Relaxed structures: LaCu5

The amount of Hf in LaCu5 was varied, by putting it in place of one La atom in cells of 36 and 24 atoms. In each cell the atoms and the lattice relaxed.

Hf substituting for La in LaCu5 (P6/mmm), 16.7% Hf, relaxed in r2SCAN (VASP):
{"group": "P6/mmm", "cell": {"a": 8.801, "c": 8.146}, "sites": [["Cu", "6i", 0, 0.5, 0.2429], ["Cu", "6j", 0, 0.3145, 0], ["Cu", "6k", 0, 0.3364, 0.5], ["Cu", "12o", 0.1631, 0.3262, 0.2505], ["Hf", "1a", 0, 0, 0], ["La", "1b", 0, 0, 0.5], ["La", "2c", "1/3", "2/3", 0], ["La", "2d", "1/3", "2/3", 0.5]]}

Hf substituting for La in LaCu5 (P6/mmm), 16.7% Hf, relaxed in PBEsol (VASP):
{"group": "P6/mmm", "cell": {"a": 8.734, "c": 8.093}, "sites": [["Cu", "6i", 0, 0.5, 0.2431], ["Cu", "6j", 0, 0.3158, 0], ["Cu", "6k", 0, 0.3366, 0.5], ["Cu", "12o", 0.1633, 0.3267, 0.2508], ["Hf", "1a", 0, 0, 0], ["La", "1b", 0, 0, 0.5], ["La", "2c", "1/3", "2/3", 0], ["La", "2d", "1/3", "2/3", 0.5]]}

Hf substituting for La in LaCu5 (P6/mmm), 25% Hf, relaxed in r2SCAN (VASP):
{"group": "Fmmm", "cell": {"a": 8.16, "b": 10.094, "c": 17.496}, "sites": [["Cu", "8d", 0.25, 0, 0.25], ["Cu", "8e", 0.25, 0.25, 0], ["Cu", "8i", 0, 0, 0.1572], ["Cu", "8i", 0, 0, 0.3318], ["Cu", "16m", 0, 0.234, 0.0792], ["Cu", "32p", 0.247, 0.1232, 0.3783], ["Hf", "4a", 0, 0, 0], ["La", "4b", 0, 0, 0.5], ["La", "8c", 0, 0.25, 0.25]]}

Hf substituting for La in LaCu5 (P6/mmm), 25% Hf, relaxed in PBEsol (VASP):
{"group": "Fmmm", "cell": {"a": 8.118, "b": 10.022, "c": 17.35}, "sites": [["Cu", "8d", 0.25, 0, 0.25], ["Cu", "8e", 0.25, 0.25, 0], ["Cu", "8i", 0, 0, 0.1579], ["Cu", "8i", 0, 0, 0.3318], ["Cu", "16m", 0, 0.2348, 0.0795], ["Cu", "32p", 0.2467, 0.1234, 0.3779], ["Hf", "4a", 0, 0, 0], ["La", "4b", 0, 0, 0.5], ["La", "8c", 0, 0.25, 0.25]]}
